Relaxed structures: TiO2

In TiO2, every Ti atom was replaced by V, Nb or Hf. Each began in the structure of TiO2, and the atoms and the lattice relaxed within its symmetry.

NbO2 (P42/mnm), unstable to distortion according to a learned potential, relaxed in r2SCAN+rVV10 (VASP):
{"group": "P4_2/mnm", "cell": {"a": 4.934, "c": 2.885}, "sites": [["Nb", "2a", 0, 0, 0], ["O", "4f", 0.2133, 0.7867, 0.5]]}

HfO2 (P42/mnm), relaxed in optB86b-vdW (VASP):
{"group": "P4_2/mnm", "cell": {"a": 4.831, "c": 3.216}, "sites": [["Hf", "2a", 0, 0, 0], ["O", "4f", 0.195, 0.805, 0.5]]}

HfO2 (P42/mnm), relaxed in r2SCAN+rVV10 (VASP):
{"group": "P4_2/mnm", "cell": {"a": 4.806, "c": 3.204}, "sites": [["Hf", "2a", 0, 0, 0], ["O", "4f", 0.195, 0.805, 0.5]]}

HfO2 (P42/mnm), relaxed in WC (SIESTA):
{"group": "P4_2/mnm", "cell": {"a": 4.812, "c": 3.21}, "sites": [["Hf", "2a", 0, 0, 0], ["O", "4f", 0.1947, 0.8053, 0.5]]}

HfO2 (P42/mnm), held on the lattice of TiO2, relaxed in r2SCAN (our DFT code):
{"group": "P4_2/mnm", "cell": {"a": 4.597, "c": 2.954}, "sites": [["Hf", "2a", 0, 0, 0], ["O", "4f", 0.2002, 0.7998, 0.5]]}

HfO2 (P42/mnm), held on the lattice of TiO2, relaxed in r2SCAN+rVV10 (VASP):
{"group": "P4_2/mnm", "cell": {"a": 4.589, "c": 2.959}, "sites": [["Hf", "2a", 0, 0, 0], ["O", "4f", 0.1998, 0.8002, 0.5]]}
